YCo3AlSi (P6/mmm)

YCo3AlSi was modelled from YRu3AlSi (P63/mmc; itself made from YRu3Si2 by substitution) by replacing Ru by Co, then rearranging the Al and Si atoms into a pattern of space group P6/mmm.

VASP relaxed the cell in PBE, with PBE PAW potentials (Al, Si, Co, Y_sv), a 450 eV cutoff, Gaussian smearing of 0.1 eV. A copy was also relaxed with the machine-learned potential MACE-MPA-0.

Computing times, on virtual CPUs of a shared server
Method | k-points | One run
PBE (VASP) | 8×8×5 | 2 min on 4 CPUs
MACE-MPA-0 | n/a | under 1 s on 1 CPU
One run is the wall time to compute the 12-atom cell from scratch, at fixed geometry with those k-points, plus any analysis of its bands, orbitals and charges, which differs between methods.

The density of states is a broadened average over interpolated bands, and can be 20% or more from the value at the Fermi level itself. The properties listed below are for a state with no moment on Co.

The crystal is hexagonal (P6/mmm). Its primitive cell in fractional coordinates:
a, b, c = 5.241, 5.241, 7.175 Å; α, β, γ = 90°, 90°, 120°
Al 0.6667 0.3333 0.75
Al 0.3333 0.6667 0.75
Si 0.3333 0.6667 0.25
Si 0.6667 0.3333 0.25
Y 0 0 0.75
Y 0 0 0.25
Co 0.5 0.5 0.0132
Co 0.5 0 0.0132
Co 0 0.5 0.0132
Co 0.5 0.5 0.4868
Co 0.5 0 0.4868
Co 0 0.5 0.4868

Property | PBE | MACE-MPA-0
Formation energy (eV/atom) | −0.568 | −0.564
Volume per atom (Å³) | 14.22 | 14.33
Bulk modulus (GPa) | n/a | 139
Density of states within 0.4 eV of E_F (states/eV per atom) | 0.78 | n/a

It has no band gap in PBE, and the states at the Fermi level are mainly Co d.

At 0 K, MACE-MPA-0 finds it unstable, with imaginary vibration in a supercell of 48 atoms (down to 37i cm⁻¹).